Relaxed structures: BeTe

Shear strain was applied to BeTe between [110] and [001]. The strain is the decrease of the right angle between them, in hundredths of a radian. Only the atoms relaxed in the strained cells.

BeTe (F-43m), relaxed in revPBE0 (VASP):
{"group": "F-43m", "cell": {"a": 5.663}, "sites": [["Be", "4a", 0, 0, 0], ["Te", "4c", 0.25, 0.25, 0.25]]}

BeTe (F-43m), +0.75% shear strain between [110] and [001], relaxed in r2SCAN (VASP):
{"group": "Cm", "cell": {"a": 6.911, "b": 4.004, "c": 4.004, "beta": 124.98}, "sites": [["Be", "2a", 0, 0, 0.9994], ["Te", "2a", 0.25, 0.5, 0.2506]]}

BeTe (F-43m), +0.75% shear strain between [110] and [001], relaxed in PBEsol (Quantum ESPRESSO):
{"group": "Cm", "cell": {"a": 6.84, "b": 3.963, "c": 3.963, "beta": 124.98}, "sites": [["Be", "2a", 0, 0, 0.9993], ["Te", "2a", 0.25, 0.5, 0.2507]]}

BeTe (F-43m), +0.75% shear strain between [110] and [001], relaxed in MS1 (VASP):
{"group": "Cm", "cell": {"a": 6.896, "b": 3.995, "c": 3.995, "beta": 124.98}, "sites": [["Be", "2a", 0, 0, 0.9994], ["Te", "2a", 0.25, 0.5, 0.2506]]}

BeTe (F-43m), +0.75% shear strain between [110] and [001], relaxed in revPBE0 (VASP):
{"group": "Cm", "cell": {"a": 6.911, "b": 4.004, "c": 4.004, "beta": 124.98}, "sites": [["Be", "2a", 0, 0, 0.9994], ["Te", "2a", 0.25, 0.5, 0.2506]]}

BeTe (F-43m), +0.75% shear strain between [110] and [001], relaxed in HSE06 (VASP):
{"group": "Cm", "cell": {"a": 6.869, "b": 3.98, "c": 3.98, "beta": 124.98}, "sites": [["Be", "2a", 0, 0, 0.9994], ["Te", "2a", 0.25, 0.5, 0.2506]]}

BeTe (F-43m), +1.5% shear strain between [110] and [001], relaxed in r2SCAN (VASP):
{"group": "Cm", "cell": {"a": 6.886, "b": 4.004, "c": 4.004, "beta": 124.69}, "sites": [["Be", "2a", 0, 0, 0.9988], ["Te", "2a", 0.25, 0.5, 0.2512]]}

BeTe (F-43m), +1.5% shear strain between [110] and [001], relaxed in PBEsol (Quantum ESPRESSO):
{"group": "Cm", "cell": {"a": 6.816, "b": 3.963, "c": 3.963, "beta": 124.69}, "sites": [["Be", "2a", 0, 0, 0.9987], ["Te", "2a", 0.25, 0.5, 0.2513]]}

BeTe (F-43m), +1.5% shear strain between [110] and [001], relaxed in MS1 (VASP):
{"group": "Cm", "cell": {"a": 6.871, "b": 3.995, "c": 3.996, "beta": 124.69}, "sites": [["Be", "2a", 0, 0, 0.9988], ["Te", "2a", 0.25, 0.5, 0.2512]]}

BeTe (F-43m), +1.5% shear strain between [110] and [001], relaxed in revPBE0 (VASP):
{"group": "Cm", "cell": {"a": 6.886, "b": 4.004, "c": 4.004, "beta": 124.69}, "sites": [["Be", "2a", 0, 0, 0.9988], ["Te", "2a", 0.25, 0.5, 0.2512]]}

BeTe (F-43m), +1.5% shear strain between [110] and [001], relaxed in HSE06 (VASP):
{"group": "Cm", "cell": {"a": 6.844, "b": 3.98, "c": 3.98, "beta": 124.69}, "sites": [["Be", "2a", 0, 0, 0.9988], ["Te", "2a", 0.25, 0.5, 0.2512]]}

BeTe (F-43m), +2.25% shear strain between [110] and [001], relaxed in MS1 (VASP):
{"group": "Cm", "cell": {"a": 6.847, "b": 3.995, "c": 3.996, "beta": 124.4}, "sites": [["Be", "2a", 0.0001, 0, 0.9983], ["Te", "2a", 0.2499, 0.5, 0.2517]]}

BeTe (F-43m), +2.25% shear strain between [110] and [001], relaxed in revPBE0 (VASP):
{"group": "Cm", "cell": {"a": 6.862, "b": 4.004, "c": 4.004, "beta": 124.4}, "sites": [["Be", "2a", 0.0001, 0, 0.9983], ["Te", "2a", 0.2499, 0.5, 0.2517]]}
